Orthorhombic Pb2SrTi3O9 from first principles

This crystal was built from Ba2SrTi3O9 (Pm; itself made from BaTiO3 by substitution) by replacing Ba by Pb.

The geometry is from r2SCAN (VASP, 520 eV cutoff) under symmetry constraints. Single-point runs followed with mBJ (VASP). Values from PBEsol (VASP) and the machine-learned potential SevenNet-0 follow a separate relaxation.

Computing times, on virtual CPUs of a shared server
Method | k-points | One run
r2SCAN (VASP) | 6×5×5 | not given
r2SCAN (GPAW) | 6×5×5 | 38 min on 8 CPUs
PBEsol (VASP) | 6×5×5 | not given
mBJ (VASP) | 6×5×5 | not given
SevenNet-0 | n/a | under 1 s on 1 CPU
One run is the wall time to compute the 15-atom cell from scratch, at fixed geometry with those k-points, plus any analysis of its bands, orbitals and charges, which differs between methods.

Spin-orbit coupling is left out of the properties listed below, though the crystal holds Pb.

data_Pb2SrTi3O9
_symmetry_space_group_name_H-M 'Amm2'
_symmetry_Int_Tables_number 38
_cell_length_a 3.912
_cell_length_b 16.773
_cell_length_c 5.648
_cell_angle_alpha 90
_cell_angle_beta 90
_cell_angle_gamma 90
loop_
_atom_site_label
_atom_site_fract_x
_atom_site_fract_y
_atom_site_fract_z
O1 0 0.0822 0.2871
O2 0.5 0 0.037
O3 0 0.2485 0.2781
O4 0.5 0.336 0.0244
O5 0 0.4184 0.2805
Ti1 0 0 0.0603
Ti2 0 0.3343 0.0702
Sr1 0.5 0 0.5618
Pb1 0.5 0.1666 0.0901

Ti has 6 O at 1.84 to 2.16 Å.

Property | r2SCAN | mBJ | PBEsol | SevenNet-0
Band gap (eV) | 2.40 | 2.58 | 1.98 | n/a
Formation energy (eV/atom) | −2.882 | n/a | −2.702 | −2.624
Volume per atom (Å³) | 12.35 | n/a | 12.16 | 12.74
Harmonic-mean electron mass (m_e) | 0.806 | 0.991 | 0.730 | n/a
Harmonic-mean hole mass (m_e) | 0.75 | 0.85 | 0.70 | n/a

In r2SCAN the gap is indirect; the valence edge is mainly O p and Pb s; the conduction edge is mainly Ti d.

At 0 K, SevenNet-0 finds it unstable against strain.